AgSeO2F (P21/m)

AgSeO2F was modelled from KSeO2F (P21/m) by replacing K by Ag.

VASP relaxed the cell in r2SCAN, with PBE PAW potentials (O, F, Se, Ag), a 520 eV cutoff, Gaussian smearing of 0.02 eV. That geometry also served for the hybrid HSE06 (VASP). A copy was also relaxed with PBEsol (GPAW).

Computing times, on virtual CPUs of a shared AMD EPYC server
Method | k-points | One run
r2SCAN (VASP) | 6×4×4 | not given
r2SCAN (GPAW) | 6×4×4 | 4.6 min on 8 CPUs
PBEsol (GPAW) | 6×4×4 | 3 min on 4 CPUs
mBJ (VASP) | 6×4×4 | not given
PBEsol0 (VASP) | 3×2×2 | not given
HSE06 (VASP) | 3×2×2 | not given
HSE06+BSE (VASP) | 6×4×4 | not given
One run is the wall time to compute the 10-atom cell from scratch, at fixed geometry with those k-points, plus any analysis of its bands, orbitals and charges, which differs between methods. The time of a method with +BSE in its name includes its semilocal bands and screening, but not the run whose gap it borrows.

An atom moved by 0.9 Å as the cell relaxed, so its bonds may not be those that it was built with. The cell's proportions changed by 44% as it relaxed. A machine-learned potential finds that this structure, once disturbed, distorts and gains at least 19 meV per atom.

The crystal is monoclinic (P21/m). Its primitive cell in extended XYZ format, in Å:
10
Lattice="4.2056 0 -0.797 0 5.4045 0 -3.4367 0 7.4391" pbc="T T T"
O -0.421 0.045 4.729
O 1.19 5.359 1.913
O 1.19 2.747 1.913
O -0.421 2.657 4.729
F -2.025 1.351 6.397
F 2.794 4.053 0.245
Ag -0.881 1.351 2.581
Ag 1.65 4.053 4.061
Se -0.27 1.351 5.742
Se 1.039 4.053 0.9

Method | Band gap (eV) | Formation energy (eV/atom) | Volume per atom (Å³) | Harmonic-mean electron mass (m_e)
r2SCAN | 2.24 | −0.906 | 15.43 | 0.808
HSE06 | 3.52 | n/a | n/a | n/a
PBEsol | 1.59 | −0.780 | 15.17 | 0.682

In r2SCAN the gap is indirect; the valence edge is mainly Ag d and O p. The machine-learned potential SevenNet-0 disagrees on the volume per atom, giving 17.23 Å³. Excitons were added by the Bethe-Salpeter equation (HSE06+BSE, in VASP), on r2SCAN bands moved rigidly to the gap of HSE06. In tests, such excitons' binding energies lay 10 to 90% above those of published calculations. The ions are held still. In a polar crystal their screening weakens the real binding, at times severalfold if it is well under 1 eV. The equation's k-mesh and limited bands can put its refractive index 5% off, or 10% near the absorption edge. HSE06's gap is often 1 to 3 eV too narrow in a wide-gap crystal, and about 1 eV in a thin film, which puts the excitons too low by as much, and an index up to 15% too high. In HSE06+BSE, the lowest direct exciton's binding energy is 1.03 eV, the lowest bright exciton's energy is 3.27 eV and the mean refractive index at 589 nm is 2.01. The binding energy counts from the smallest direct gap, and that exciton is dark or weak.

At 0 K, the machine-learned potential SevenNet-0 finds it unstable against strain.